Computed properties of CaSi6 (Cmcm)

This crystal was derived from SrSi6 (Cmcm) by replacing Sr by Ba, then replacing Ba by Ca.

Method
LDA: plane-wave DFT (VASP), gave the structure
PET-OMat-S: machine-learned potential, relaxed for itself

Computing times, on virtual CPUs of a shared server
Method | k-points | One run
LDA (VASP) | 8×8×3 | 69 s on 6 CPUs
PET-OMat-S | n/a | under 1 s on 1 CPU
One run is the wall time to compute the 14-atom cell from scratch, at fixed geometry with those k-points, plus any analysis of its bands, orbitals and charges, which differs between methods.

The density of states is a broadened average over interpolated bands, and can be 20% or more from the value at the Fermi level itself.

Structure
The crystal is orthorhombic (Cmcm). Its primitive cell in extended XYZ format, in Å:
14
Lattice="2.2315 -5.009 0 2.2315 5.009 0 0 0 11.2142" pbc="T T T"
Si 2.231 -4.772 1.188
Si 2.231 4.772 10.026
Si 2.231 -2.534 5.183
Si 2.231 2.534 6.031
Si 2.231 2.534 10.79
Si 2.231 -2.534 0.424
Si 2.231 0.532 7.238
Si 2.231 -0.532 3.976
Si 2.231 -0.532 1.631
Si 2.231 0.532 9.583
Si 2.231 -4.772 4.419
Si 2.231 4.772 6.795
Ca 2.231 2.313 2.804
Ca 2.231 -2.313 8.411

Stability
At 0 K, PET-OMat-S finds it unstable, with imaginary vibration in a supercell of 56 atoms (down to 43i cm⁻¹).

Properties
Method | Formation energy (eV/atom) | Volume per atom (Å³) | Bulk modulus (GPa) | Density of states within 0.4 eV of E_F (states/eV per atom)
LDA | −0.123 | 17.91 | n/a | 0.25
PET-OMat-S | −0.053 | 18.69 | 71 | n/a

It has no band gap in LDA, and the states at the Fermi level are mainly Si p and Si s.